Cubic Ta6InSn from first principles

The starting structure is that of Nb3Sn (Pm-3n), with half of the Sn replaced by In and Nb replaced by Ta in one ordered arrangement.

How was it computed?
VASP relaxed the cell in PBE, with PBE PAW potentials (In_d, Sn_d, Ta_pv), a 500 eV cutoff, Gaussian smearing of 0.1 eV. A copy was also relaxed with the machine-learned potential SevenNet-l3i5 and r2SCAN (VASP).

Computing times, on virtual CPUs of a shared server
Method | k-points | One run
PBE (VASP) | 7×7×7 | 77 s on 1 CPU
r2SCAN (VASP) | 7×7×7 | 3.4 min on 1 CPU
SevenNet-l3i5 | n/a | under 1 s on 1 CPU
One run is the wall time to compute the 8-atom cell from scratch, at fixed geometry with those k-points, plus any analysis of its bands, orbitals and charges, which differs between methods.

The density of states is a broadened average over interpolated bands, and can be 20% or more from the value at the Fermi level itself.

Where are the atoms?
data_Ta6InSn
_symmetry_space_group_name_H-M 'Pm-3'
_symmetry_Int_Tables_number 200
_cell_length_a 5.327
_cell_length_b 5.327
_cell_length_c 5.327
_cell_angle_alpha 90
_cell_angle_beta 90
_cell_angle_gamma 90
loop_
_atom_site_label
_atom_site_fract_x
_atom_site_fract_y
_atom_site_fract_z
In1 0.5 0.5 0.5
Sn1 0 0 0
Ta1 0 0.2494 0.5

What does the calculation predict?
Property | PBE | SevenNet-l3i5 | r2SCAN
Formation energy (eV/atom) | 0.062 | 0.038 | 0.007
Volume per atom (Å³) | 18.89 | 18.97 | 18.66
Bulk modulus (GPa) | n/a | 174 | n/a
Density of states at E_F (states/eV per atom) | 1.40 | n/a | 1.29

It has no band gap in PBE, and the states at the Fermi level are mainly Ta d.

What is known of its stability?
At 0 K, SevenNet-l3i5 finds no imaginary vibration in a supercell of 64 atoms. In PBE it is unstable against its elements.